Relaxed structures: Ba3In2O3S3

In Ba3In2O3S3, every S atom was replaced by Se or Te. Each began in the structure of Ba3In2O3S3, and the atoms and the lattice relaxed within its symmetry.

Ba3In2O3S3 (Imm2), unstable to distortion according to a learned potential, relaxed in PBEsol (our DFT code):
{"group": "Imm2", "cell": {"a": 4.195, "b": 4.885, "c": 24.638}, "sites": [["Ba", "2a", 0, 0, 0.2964], ["Ba", "2a", 0, 0, 0.4871], ["Ba", "2a", 0, 0, 0.6735], ["In", "2a", 0, 0, 0.1144], ["In", "2a", 0, 0, 0.9026], ["O", "2a", 0, 0, 0.1986], ["O", "2b", 0, 0.5, 0.4395], ["O", "2b", 0, 0.5, 0.613], ["S", "2a", 0, 0, 0.7991], ["S", "2b", 0, 0.5, 0.0786], ["S", "2b", 0, 0.5, 0.8972]]}

Ba3In2O3S3 (Imm2), unstable to distortion according to a learned potential, relaxed in PBE+D3 (SIESTA):
{"group": "Imm2", "cell": {"a": 4.255, "b": 4.94, "c": 24.959}, "sites": [["Ba", "2b", 0, 0.5, 0.2959], ["Ba", "2b", 0, 0.5, 0.4872], ["Ba", "2b", 0, 0.5, 0.6736], ["In", "2b", 0, 0.5, 0.1137], ["In", "2b", 0, 0.5, 0.9036], ["O", "2a", 0, 0, 0.4417], ["O", "2a", 0, 0, 0.6131], ["O", "2b", 0, 0.5, 0.1981], ["S", "2a", 0, 0, 0.0776], ["S", "2a", 0, 0, 0.8964], ["S", "2b", 0, 0.5, 0.7991]]}

Ba3In2O3Se3 (Imm2), unstable to distortion according to a learned potential, relaxed in PBEsol (our DFT code):
{"group": "Imm2", "cell": {"a": 4.245, "b": 4.986, "c": 25.768}, "sites": [["Ba", "2b", 0, 0.5, 0.2901], ["Ba", "2b", 0, 0.5, 0.4827], ["Ba", "2b", 0, 0.5, 0.6727], ["In", "2b", 0, 0.5, 0.1175], ["In", "2b", 0, 0.5, 0.9091], ["O", "2a", 0, 0, 0.4445], ["O", "2a", 0, 0, 0.6209], ["O", "2b", 0, 0.5, 0.1977], ["Se", "2a", 0, 0, 0.0755], ["Se", "2a", 0, 0, 0.8894], ["Se", "2b", 0, 0.5, 0.7999]]}

Ba3In2O3Se3 (Imm2), unstable to distortion according to a learned potential, relaxed in PBE+D3 (SIESTA):
{"group": "Imm2", "cell": {"a": 4.305, "b": 5.03, "c": 26.115}, "sites": [["Ba", "2a", 0, 0, 0.2892], ["Ba", "2a", 0, 0, 0.4835], ["Ba", "2a", 0, 0, 0.673], ["In", "2a", 0, 0, 0.1161], ["In", "2a", 0, 0, 0.911], ["O", "2a", 0, 0, 0.1968], ["O", "2b", 0, 0.5, 0.4473], ["O", "2b", 0, 0.5, 0.6212], ["Se", "2a", 0, 0, 0.7991], ["Se", "2b", 0, 0.5, 0.0741], ["Se", "2b", 0, 0.5, 0.8887]]}

Ba3In2O3Te3 (Imm2), unstable to distortion according to a learned potential, relaxed in PBEsol (our DFT code):
{"group": "Imm2", "cell": {"a": 4.415, "b": 4.891, "c": 28.83}, "sites": [["Ba", "2a", 0, 0, 0.2757], ["Ba", "2a", 0, 0, 0.4813], ["Ba", "2a", 0, 0, 0.6699], ["In", "2a", 0, 0, 0.1224], ["In", "2a", 0, 0, 0.9273], ["O", "2a", 0, 0, 0.1939], ["O", "2b", 0, 0.5, 0.4551], ["O", "2b", 0, 0.5, 0.63], ["Te", "2a", 0, 0, 0.7931], ["Te", "2b", 0, 0.5, 0.0711], ["Te", "2b", 0, 0.5, 0.8802]]}

Ba3In2O3Se3 (Imm2), held on the lattice of Ba3In2O3S3, relaxed in r2SCAN (our DFT code):
{"group": "Imm2", "cell": {"a": 4.21, "b": 4.931, "c": 24.95}, "sites": [["Ba", "2b", 0, 0.5, 0.2921], ["Ba", "2b", 0, 0.5, 0.4857], ["Ba", "2b", 0, 0.5, 0.6737], ["In", "2b", 0, 0.5, 0.1144], ["In", "2b", 0, 0.5, 0.9109], ["O", "2a", 0, 0, 0.4449], ["O", "2a", 0, 0, 0.614], ["O", "2b", 0, 0.5, 0.1965], ["Se", "2a", 0, 0, 0.0759], ["Se", "2a", 0, 0, 0.8919], ["Se", "2b", 0, 0.5, 0.8]]}

Ba3In2O3Se3 (Imm2), held on the lattice of Ba3In2O3S3, relaxed in PBEsol (our DFT code):
{"group": "Imm2", "cell": {"a": 4.195, "b": 4.885, "c": 24.638}, "sites": [["Ba", "2a", 0, 0, 0.2918], ["Ba", "2a", 0, 0, 0.4847], ["Ba", "2a", 0, 0, 0.673], ["In", "2a", 0, 0, 0.1135], ["In", "2a", 0, 0, 0.9133], ["O", "2a", 0, 0, 0.1966], ["O", "2b", 0, 0.5, 0.4474], ["O", "2b", 0, 0.5, 0.6148], ["Se", "2a", 0, 0, 0.8004], ["Se", "2b", 0, 0.5, 0.0747], ["Se", "2b", 0, 0.5, 0.8897]]}
